Relaxed structures: Sc3In2AlN6

One point defect at a time was put into Sc3In2AlN6: In vacancy (site 1 of 2); Al-on-In antisite (site 2 of 2). The perfect cell has 48 atoms. Its lattice was held, and the atoms relaxed.

A neutral In vacancy (site 1 of 2) in Sc3In2AlN6 (Pmm2), 48-atom cell, spin-polarized, relaxed in r2SCAN:
{"group": "Fmm2", "cell": {"a": 9.041, "b": 12.658, "c": 19.014}, "sites": [["Al", "16e", 0.2499, 0.1254, 0.0848], ["In", "4a", 0, 0, 0.3306], ["In", "8c", 0, 0.2419, 0.8312], ["In", "16e", 0.2451, 0.1219, 0.9176], ["N", "8b", 0.25, 0.25, 0.0136], ["N", "8b", 0.25, 0.25, 0.16], ["N", "8b", 0.25, 0.25, 0.3311], ["N", "8c", 0, 0.1242, 0.5833], ["N", "8c", 0, 0.1246, 0.0834], ["N", "8c", 0, 0.1253, 0.4206], ["N", "8c", 0, 0.1258, 0.2428], ["N", "8c", 0, 0.1286, 0.74], ["N", "8c", 0, 0.1299, 0.9252], ["N", "8d", 0.2401, 0, 0.3299], ["N", "8d", 0.2496, 0, 0.0131], ["N", "8d", 0.2496, 0, 0.6612], ["Sc", "4a", 0, 0, 0.0001], ["Sc", "4a", 0, 0, 0.1629], ["Sc", "4a", 0, 0, 0.5034], ["Sc", "4a", 0, 0, 0.6662], ["Sc", "8c", 0, 0.2482, 0.5032], ["Sc", "8c", 0, 0.2486, 0.1634], ["Sc", "16e", 0.2452, 0.1225, 0.7481]]}

A neutral In vacancy (site 1 of 2) in Sc3In2AlN6 (Pmm2), 48-atom cell, spin-polarized, relaxed in PBEsol (doubtful):
{"group": "Fmm2", "cell": {"a": 9.004, "b": 12.618, "c": 18.929}, "sites": [["Al", "16e", 0.25, 0.1253, 0.0851], ["In", "4a", 0, 0, 0.3302], ["In", "8c", 0, 0.2417, 0.8309], ["In", "16e", 0.2451, 0.1218, 0.9176], ["N", "8b", 0.25, 0.25, 0.0139], ["N", "8b", 0.25, 0.25, 0.1607], ["N", "8b", 0.25, 0.25, 0.3307], ["N", "8c", 0, 0.1241, 0.5833], ["N", "8c", 0, 0.1247, 0.0833], ["N", "8c", 0, 0.1252, 0.4208], ["N", "8c", 0, 0.1257, 0.242], ["N", "8c", 0, 0.1281, 0.7397], ["N", "8c", 0, 0.1298, 0.9254], ["N", "8d", 0.2407, 0, 0.3295], ["N", "8d", 0.2496, 0, 0.0135], ["N", "8d", 0.2497, 0, 0.6618], ["Sc", "4a", 0, 0, 0.0001], ["Sc", "4a", 0, 0, 0.1629], ["Sc", "4a", 0, 0, 0.5034], ["Sc", "4a", 0, 0, 0.6662], ["Sc", "8c", 0, 0.2482, 0.5032], ["Sc", "8c", 0, 0.2488, 0.1635], ["Sc", "16e", 0.2452, 0.1225, 0.7479]]}

A neutral Al-on-In antisite (site 2 of 2) in Sc3In2AlN6 (Pmm2), 48-atom cell, relaxed in r2SCAN:
{"group": "Fmm2", "cell": {"a": 9.041, "b": 12.658, "c": 19.014}, "sites": [["Al", "4a", 0, 0, 0.2776], ["Al", "4a", 0, 0, 0.456], ["Al", "4a", 0, 0, 0.9577], ["Al", "8c", 0, 0.2487, 0.9599], ["In", "4a", 0, 0, 0.7965], ["In", "8c", 0, 0.2478, 0.2966], ["In", "16e", 0.2494, 0.1246, 0.2068], ["N", "8b", 0.25, 0.25, 0.12], ["N", "8b", 0.25, 0.25, 0.2945], ["N", "8b", 0.25, 0.25, 0.4582], ["N", "8c", 0, 0.1184, 0.2091], ["N", "8c", 0, 0.1205, 0.8865], ["N", "8c", 0, 0.1245, 0.7089], ["N", "8c", 0, 0.1249, 0.0362], ["N", "8c", 0, 0.1271, 0.5393], ["N", "8c", 0, 0.1294, 0.3896], ["N", "8d", 0.2217, 0, 0.2944], ["N", "8d", 0.2431, 0, 0.4579], ["N", "8d", 0.2493, 0, 0.6187], ["Sc", "4a", 0, 0, 0.1183], ["Sc", "4a", 0, 0, 0.6205], ["Sc", "8c", 0, 0.2498, 0.1217], ["Sc", "16e", 0.242, 0.1242, 0.378], ["Sc", "16e", 0.248, 0.1252, 0.5379]]}

A neutral Al-on-In antisite (site 2 of 2) in Sc3In2AlN6 (Pmm2), 48-atom cell, relaxed in PBEsol:
{"group": "Fmm2", "cell": {"a": 9.004, "b": 12.618, "c": 18.929}, "sites": [["Al", "4a", 0, 0, 0.2829], ["Al", "4a", 0, 0, 0.4566], ["Al", "4a", 0, 0, 0.9587], ["Al", "8c", 0, 0.2499, 0.9598], ["In", "4a", 0, 0, 0.7963], ["In", "8c", 0, 0.2475, 0.2963], ["In", "16e", 0.2492, 0.1244, 0.2065], ["N", "8b", 0.25, 0.25, 0.1191], ["N", "8b", 0.25, 0.25, 0.2946], ["N", "8b", 0.25, 0.25, 0.4578], ["N", "8c", 0, 0.1178, 0.21], ["N", "8c", 0, 0.1219, 0.8869], ["N", "8c", 0, 0.1246, 0.708], ["N", "8c", 0, 0.1253, 0.0374], ["N", "8c", 0, 0.1258, 0.388], ["N", "8c", 0, 0.1266, 0.5386], ["N", "8d", 0.2257, 0, 0.2948], ["N", "8d", 0.247, 0, 0.4579], ["N", "8d", 0.2492, 0, 0.6178], ["Sc", "4a", 0, 0, 0.1199], ["Sc", "4a", 0, 0, 0.6201], ["Sc", "8c", 0, 0.2499, 0.1215], ["Sc", "16e", 0.2443, 0.1242, 0.3778], ["Sc", "16e", 0.2492, 0.1251, 0.5379]]}
